Computed properties of Ti6AgSn (P-6m2)

The starting structure is a calculated one from the Alexandria database (agm005804841).

We optimised the atoms and lattice with plane-wave r2SCAN in our DFT code, keeping the symmetry. We then ran the hybrid HSE06 (our DFT code) and LDA+SOC (VASP) on the result. For comparison we relaxed it with PBEsol (our DFT code).

Computing times, on virtual CPUs of a shared AMD EPYC server
Method | k-points | One run
r2SCAN (our DFT code) | 8×8×8 | 76 s on 1 CPU
PBEsol (our DFT code) | 8×8×8 | 50 s on 1 CPU
LDA+SOC (VASP) | 8×8×8 | not given
MS1 (VASP) | 8×8×8 | not given
r2SCAN+SOC (our DFT code) | 8×8×8 | 2.8 min on 2 CPUs
HSE06 (our DFT code) | 7×7×7 | 2.3 min on 8 CPUs
HISS (our DFT code) | 7×7×7 | 2.4 min on 8 CPUs
PBEsol+DMFT (w2dynamics) | 8×8×8 | not given
One run is the wall time to compute the 8-atom cell from scratch, at fixed geometry with those k-points, plus any analysis of its bands, orbitals and charges, which differs between methods. DMFT's k-points and times are for primitive cells, which can have fewer atoms, and one run covers its bands and all the iterations of its loop.

HSE06 tends to make a metal's bands too wide and its moments too large, so a GGA is often nearer to measurement. The density of states is a broadened average over interpolated bands, and can be 20% or more from the value at the Fermi level itself. A review of the runs doubts the density of states, as the average over energy may be far from the value at the Fermi level itself, and can even change the other way.

The crystal is hexagonal (P-6m2). Its primitive cell in extended XYZ format, in Å:
8
Lattice="5.8088 0 0 -2.9044 5.0306 0 0 0 4.7753" pbc="T T T"
Ti 1.437 2.524 0
Ti -1.437 2.524 0
Ti 0 5.013 0
Ti 4.345 0.845 2.388
Ti 1.463 0.845 2.388
Ti 2.904 3.341 2.388
Ag 0 0 0
Sn 0 3.354 2.388

Property | Method and value
Formation energy (eV/atom) | r2SCAN gives −0.116, PBEsol gives −0.153
Volume per atom (Å³) | r2SCAN gives 17.44, PBEsol gives 16.95
Bulk modulus (GPa) | PBEsol gives 126
Density of states at E_F (states/eV per atom) | r2SCAN gives 1.11, HSE06 gives 0.70, PBEsol gives 1.21, LDA+SOC gives 1.27
Shear modulus (GPa) | PBEsol gives 44
Debye temperature from elasticity (K) | PBEsol gives 344
Highest phonon at Γ (cm⁻¹) | PBEsol gives 265

It has no band gap in r2SCAN, and the states at the Fermi level are mainly Ti d. It has none in HSE06 or HISS either. Dynamical mean-field theory (PBEsol+DMFT in w2dynamics; U = 3.7 eV and J = 0.57 eV on Ti d) describes the paramagnet at 600 K. Such results depend on U and J. The paramagnet is a Fermi liquid. It has a mass enhancement of 1.3 and no large unscreened d moment.

At 0 K, r2SCAN finds no imaginary vibration in a supercell of 96 atoms.